Relaxed structures: SiC2O6

In SiC2O6, every C atom was replaced by Ti, Ge or Sn. Each began in the structure of SiC2O6, and the atoms and the lattice relaxed within its symmetry.

Ti2SiO6 (C222), relaxed in PBEsol (VASP):
{"group": "C222", "cell": {"a": 5.614, "b": 9.37, "c": 6.053}, "sites": [["O", "4h", 0, 0.2039, 0.5], ["O", "8l", 0.168, 0.4, 0.1557], ["Si", "2b", 0, 0.5, 0], ["Ti", "4k", 0.25, 0.25, 0.3264]]}
